Computed properties of Ga3AlN2P2 (Cm)

The starting structure is that of GaP (F-43m), with 1/2 of the P replaced by N and 1/4 of the Ga replaced by Al in one ordered arrangement.

Method
VASP relaxed the cell in PBEsol, with PBE PAW potentials (N, Al, P, Ga_d), a 520 eV cutoff, Gaussian smearing of 0.1 eV. A copy was also relaxed with the machine-learned potential PET-MAD-S 1.6.

Computing times, on virtual CPUs of a shared server
Method | k-points | One run
PBEsol (VASP) | 12×12×7 | 4.2 min on 6 CPUs
SCAN (VASP) | 12×12×7 | 5 min on 16 CPUs
PET-MAD-S 1.6 | n/a | under 1 s on 1 CPU
One run is the wall time to compute the 8-atom cell from scratch, at fixed geometry with those k-points, plus any analysis of its bands, orbitals and charges, which differs between methods.

The density of states is a broadened average over interpolated bands, and can be 20% or more from the value at the Fermi level itself. The formation energy's elemental references include orthorhombic P. The k-mesh alone can make changes of about 3% in the density of states, so its trend here is hardly resolved.

Structure
data_Ga3AlN2P2
_symmetry_space_group_name_H-M 'Cm'
_symmetry_Int_Tables_number 8
_cell_length_a 11.82
_cell_length_b 3.505
_cell_length_c 6.071
_cell_angle_alpha 90
_cell_angle_beta 99.89
_cell_angle_gamma 90
loop_
_atom_site_label
_atom_site_fract_x
_atom_site_fract_y
_atom_site_fract_z
N1 0.9352 0 0.3119
N2 0.4359 0 0.8119
Al1 0.774 0 0.257
P1 0.6845 0 0.5579
P2 0.1847 0 0.0649
Ga1 0.9839 0 0.9935
Ga2 0.484 0 0.4959
Ga3 0.2677 0 0.757

Stability
At 0 K, PET-MAD-S 1.6 finds no imaginary vibration in a supercell of 64 atoms.

Properties
Formation energy (eV/atom): PBEsol gives −0.328, PET-MAD-S 1.6 gives −0.410
Volume per atom (Å³): PBEsol gives 15.49, PET-MAD-S 1.6 gives 15.55
Bulk modulus (GPa): PET-MAD-S 1.6 gives 112
Density of states at E_F (states/eV per atom): PBEsol gives 0.08

It has no band gap in PBEsol.